Relaxed structures: AlAs

In AlAs, one As atom in 18 was replaced by P or Sn. All runs used one cell of 36 atoms, in which the atoms and the lattice relaxed.

P substituting for As in AlAs (P63mc), 1 in 18, relaxed in LDA (VASP):
{"group": "R3m", "cell": {"a": 11.923, "c": 19.604}, "sites": [["Al", "3a", 0, 0, 0.1149], ["Al", "3a", 0, 0, 0.4449], ["Al", "3a", 0, 0, 0.7778], ["Al", "9b", 0.1086, 0.2172, 0.2768], ["Al", "9b", 0.1108, 0.2217, 0.9451], ["Al", "9b", 0.1111, 0.5555, 0.278], ["Al", "18c", 0.0001, 0.3331, 0.4445], ["As", "3a", 0, 0, 0.5696], ["As", "3a", 0, 0, 0.9027], ["As", "9b", 0.1105, 0.221, 0.0703], ["As", "9b", 0.1108, 0.2215, 0.402], ["As", "9b", 0.111, 0.5555, 0.4028], ["As", "18c", 0.0009, 0.3341, 0.9029], ["P", "3a", 0, 0, 0.2365]]}

Sn substituting for As in AlAs (P63mc), 1 in 18, relaxed in LDA (VASP):
{"group": "R3m", "cell": {"a": 11.972, "c": 19.847}, "sites": [["Al", "3a", 0, 0, 0.1036], ["Al", "3a", 0, 0, 0.4449], ["Al", "3a", 0, 0, 0.7784], ["Al", "9b", 0.1023, 0.5512, 0.9497], ["Al", "9b", 0.1093, 0.5546, 0.6099], ["Al", "9b", 0.111, 0.5555, 0.2783], ["Al", "18c", 0.0019, 0.3352, 0.7786], ["As", "3a", 0, 0, 0.5696], ["As", "3a", 0, 0, 0.9025], ["As", "9b", 0.1085, 0.5543, 0.0725], ["As", "9b", 0.1085, 0.5543, 0.7328], ["As", "9b", 0.111, 0.5555, 0.4027], ["As", "18c", 0.001, 0.3343, 0.2357], ["Sn", "3a", 0, 0, 0.2329]]}
